Relaxed structures: Cd2HgS3

In Cd2HgS3, one Hg atom in 6 was replaced by Zn or Ag. All runs used one cell of 36 atoms, in which the atoms and the lattice relaxed.

Cd2HgS3 (Cc), relaxed in r2SCAN:
{"group": "Cc", "cell": {"a": 7.218, "b": 12.499, "c": 7.224, "beta": 109.52}, "sites": [["Cd", "4a", 0.0003, 0.2501, 0.4999], ["Cd", "4a", 0.4989, 0.083, 0.4998], ["Hg", "4a", 0.0001, 0.084, 0.0002], ["S", "4a", 0.3732, 0.4157, 0.123], ["S", "4a", 0.3741, 0.2483, 0.6263], ["S", "4a", 0.3777, 0.0835, 0.1262]]}

Zn substituting for Hg in Cd2HgS3 (Cc), 1 in 6, relaxed in r2SCAN:
36
Lattice="1.1889 -6.2163 6.7736 1.1884 6.216 6.7734 -9.5808 0.0003 6.7744" pbc="T T T"
Hg -1.199 -1.054 3.385
S -2.428 1.047 4.19
Cd -2.437 -3.127 6.806
Cd -6.002 -1.07 6.786
Hg -2.416 1.04 6.752
S -0.019 -3.076 7.615
S 0.008 1.039 7.606
S -0.019 5.154 7.593
S -3.613 -1.039 7.658
S -7.146 1.037 7.654
S -3.615 3.116 7.675
Cd -3.64 -5.184 10.114
Cd -7.175 -3.137 10.099
Cd -0.021 1.031 10.147
Cd -0.008 -3.101 10.155
Hg -3.624 -0.995 10.227
Cd -7.162 1.035 10.198
Cd -3.616 3.079 10.217
S -4.812 -3.127 11.021
S -8.356 -1.062 10.98
S -1.193 -1.036 11.034
S -8.381 3.117 10.982
S -1.218 3.083 11.038
S -4.79 5.179 11.023
S -4.814 1.056 11.2
Cd -8.361 -1.024 13.523
Cd -8.347 3.098 13.525
Hg -8.373 -5.175 13.563
Cd -4.803 -3.077 13.557
Cd -1.257 -1.018 13.574
Zn -4.8 1.043 13.557
S -5.923 -0.9 14.296
S -2.571 1.036 14.341
S -5.924 2.975 14.327
Hg -5.989 -1.011 16.856
S -7.209 1.048 17.769

Zn substituting for Hg in Cd2HgS3 (Cc), 1 in 6, relaxed in PBEsol:
36
Lattice="1.179 -6.1618 6.7133 1.1788 6.1616 6.7132 -9.4953 0.0001 6.7128" pbc="T T T"
Hg -1.189 -1.043 3.351
S -2.404 1.037 4.155
Cd -2.415 -3.099 6.743
Cd -5.947 -1.06 6.725
Hg -2.393 1.033 6.694
S -0.019 -3.05 7.547
S 0.007 1.029 7.539
S -0.017 5.11 7.524
S -3.579 -1.028 7.588
S -7.085 1.027 7.584
S -3.581 3.088 7.605
Cd -3.603 -5.138 10.025
Cd -7.112 -3.107 10.01
Cd -0.007 -3.074 10.064
Hg -3.59 -0.992 10.132
Cd -7.097 1.026 10.106
Cd -0.018 1.022 10.058
Cd -3.583 3.052 10.125
S -4.769 -3.1 10.922
S -8.284 -1.052 10.882
S -1.182 -1.026 10.934
S -8.305 3.09 10.883
S -1.205 3.058 10.937
S -4.747 5.134 10.923
S -4.769 1.044 11.093
Hg -8.3 -5.127 13.439
Cd -4.76 -3.052 13.437
Cd -8.285 -1.015 13.403
Zn -4.756 1.033 13.435
Cd -8.274 3.07 13.404
Cd -1.242 -1.009 13.452
S -5.872 -0.897 14.172
S -2.542 1.027 14.214
S -5.872 2.953 14.2
Hg -5.934 -1.004 16.71
S -7.141 1.038 17.61

Ag substituting for Hg in Cd2HgS3 (Cc), 1 in 6, relaxed in r2SCAN:
36
Lattice="1.1676 -6.2189 6.7871 1.1667 6.2204 6.7885 -9.6617 0.0015 6.8332" pbc="T T T"
Hg -1.21 -1.042 3.406
S -2.447 1.044 4.24
Cd -2.447 -3.138 6.811
Cd -6.077 -1.063 6.821
Hg -2.457 1.042 6.805
S -3.66 -1.056 7.64
S -0.032 1.04 7.648
S -0.05 5.171 7.63
S -0.044 -3.092 7.65
S -7.23 1.041 7.686
S -3.659 3.135 7.664
Cd -3.684 -5.186 10.163
Cd -7.268 -3.111 10.198
Cd -0.051 -3.113 10.192
Hg -3.698 -0.992 10.211
Cd -7.251 1.036 10.234
Cd -0.057 1.029 10.193
Cd -3.671 3.102 10.21
S -1.255 -1.044 11.045
S -4.874 -3.123 11.063
S -8.458 -1.036 11.088
S -4.872 1.061 11.091
S -8.49 3.088 11.091
S -1.268 3.093 11.053
S -4.863 5.185 11.066
Hg -8.48 -5.179 13.633
Cd -4.894 -3.082 13.605
Cd -8.479 -1.029 13.635
Cd -1.294 -1.006 13.59
Ag -4.884 1.055 13.609
Cd -8.465 3.11 13.638
S -6.082 -1.009 14.429
S -2.497 1.039 14.432
S -6.09 3.101 14.466
Hg -6.111 -1.056 16.955
S -7.312 1.042 17.855

Ag substituting for Hg in Cd2HgS3 (Cc), 1 in 6, relaxed in PBEsol:
36
Lattice="1.1572 -6.1609 6.7236 1.1561 6.1618 6.7246 -9.5676 0.0014 6.7679" pbc="T T T"
Hg -1.2 -1.034 3.374
S -2.422 1.033 4.199
Cd -2.426 -3.111 6.75
Hg -2.432 1.034 6.738
Cd -6.018 -1.054 6.757
S -0.043 -3.063 7.578
S -3.623 -1.044 7.569
S -7.161 1.031 7.614
S -0.031 1.029 7.575
S -3.624 3.104 7.593
S -0.047 5.123 7.559
Cd -3.647 -5.138 10.066
Cd -7.198 -3.08 10.097
Cd -0.049 -3.082 10.097
Hg -3.66 -0.986 10.112
Cd -7.176 1.026 10.138
Cd -0.054 1.019 10.097
Cd -3.638 3.068 10.115
S -1.244 -1.033 10.944
S -4.826 -3.093 10.959
S -8.376 -1.027 10.982
S -4.823 1.047 11.002
S -8.404 3.06 10.985
S -1.256 3.064 10.95
S -4.816 5.136 10.961
Hg -8.398 -5.128 13.502
Cd -4.848 -3.052 13.479
Cd -8.39 -1.02 13.507
Cd -1.281 -0.995 13.466
Ag -4.836 1.044 13.477
Cd -8.379 3.08 13.51
S -6.011 -0.985 14.288
S -2.49 1.028 14.291
S -6.02 3.057 14.322
Hg -6.051 -1.047 16.795
S -7.237 1.031 17.685
